Crystal record: Mo4Co3NiGe4 (Pm)

This crystal was built from NbCoGe (Pnma) by replacing Nb by Mo, then replacing 25% of the Co by Ni in an ordered pattern.

How was it computed?
The geometry is from r2SCAN (VASP, 500 eV cutoff) under symmetry constraints. Values from PBEsol (VASP) and the machine-learned potential PET-OMat-S follow a separate relaxation.

Computing times, on virtual CPUs of a shared Intel Xeon server
Method | k-points | One run
r2SCAN (VASP) | 5×8×5 | 4.7 min on 16 CPUs
PBEsol (VASP) | 5×8×5 | 2.2 min on 8 CPUs
PET-OMat-S | n/a | under 1 s on 1 CPU
One run is the wall time to compute the 12-atom cell from scratch, at fixed geometry with those k-points, plus any analysis of its bands, orbitals and charges, which differs between methods.

The properties listed below are for a state with no moment on Co or Ni. The density of states is a broadened average over interpolated bands, and can be 20% or more from the value at the Fermi level itself.

Where are the atoms?
data_Mo4Co3NiGe4
_symmetry_space_group_name_H-M 'Pm'
_symmetry_Int_Tables_number 6
_cell_length_a 6.094
_cell_length_b 3.708
_cell_length_c 7.037
_cell_angle_alpha 90
_cell_angle_beta 90.5
_cell_angle_gamma 90
loop_
_atom_site_label
_atom_site_fract_x
_atom_site_fract_y
_atom_site_fract_z
Ni1 0.6486 0 0.0602
Co1 0.3509 0.5 0.9406
Co2 0.85 0.5 0.5588
Co3 0.15 0 0.4409
Ge1 0.7765 0 0.3724
Ge2 0.2237 0.5 0.6286
Ge3 0.7269 0.5 0.8759
Ge4 0.2725 0 0.1228
Mo1 0.5293 0 0.6647
Mo2 0.4682 0.5 0.3355
Mo3 0.9794 0.5 0.1755
Mo4 0.0239 0 0.8242

What does the calculation predict?
Method | Formation energy (eV/atom) | Volume per atom (Å³) | Bulk modulus (GPa) | Density of states within 0.4 eV of E_F (states/eV per atom)
r2SCAN | −0.098 | 13.25 | n/a | 0.84
PBEsol | −0.226 | 13.08 | n/a | 0.91
PET-OMat-S | −0.167 | 13.51 | 209 | n/a

It has no band gap in r2SCAN, and the states at the Fermi level are mainly Mo d and Co d.

What is known of its stability?
At 0 K, PET-OMat-S finds no imaginary vibration in a supercell of 48 atoms. Its r2SCAN energy of mixing from MoCoGe and MoNiGe in the Pnma structure is +6 meV/atom.